Relaxed structures: Ac2NOCl

In Ac2NOCl, a fraction x of the Cl atoms was replaced by Br. Every composition used one cell of 10 atoms with 2 of these sites, and the atoms and the lattice relaxed.

Ac4N2O2BrCl (Cm), relaxed in PBEsol:
{"group": "Cm", "cell": {"a": 16.879, "b": 4.196, "c": 7.269, "beta": 115.5}, "sites": [["Ac", "2a", 0.0007, 0, 0.0017], ["Ac", "2a", 0.0009, 0.5, 0.4999], ["Ac", "2a", 0.1962, 0, 0.5308], ["Ac", "2a", 0.1966, 0.5, 0.0287], ["Br", "2a", 0.346, 0.5, 0.5128], ["Cl", "2a", 0.3428, 0, 0.0093], ["N", "2a", 0.0399, 0, 0.3734], ["N", "2a", 0.0399, 0.5, 0.873], ["O", "2a", 0.1685, 0.5, 0.6682], ["O", "2a", 0.1687, 0, 0.1689]]}

Ac2NOBr (P3m1), relaxed in r2SCAN:
{"group": "P3m1", "cell": {"a": 4.241, "c": 7.919}, "sites": [["Ac", "1a", 0, 0, 0.9931], ["Ac", "1b", "1/3", "2/3", 0.6141], ["Br", "1c", "2/3", "1/3", 0.3099], ["N", "1b", "1/3", "2/3", 0.9171], ["O", "1a", 0, 0, 0.6659]]}

Ac2NOBr (P3m1), relaxed in PBEsol:
{"group": "P3m1", "cell": {"a": 4.2, "c": 7.781}, "sites": [["Ac", "1a", 0, 0, 0.9948], ["Ac", "1b", "1/3", "2/3", 0.6119], ["Br", "1c", "2/3", "1/3", 0.3094], ["N", "1b", "1/3", "2/3", 0.9182], ["O", "1a", 0, 0, 0.6657]]}
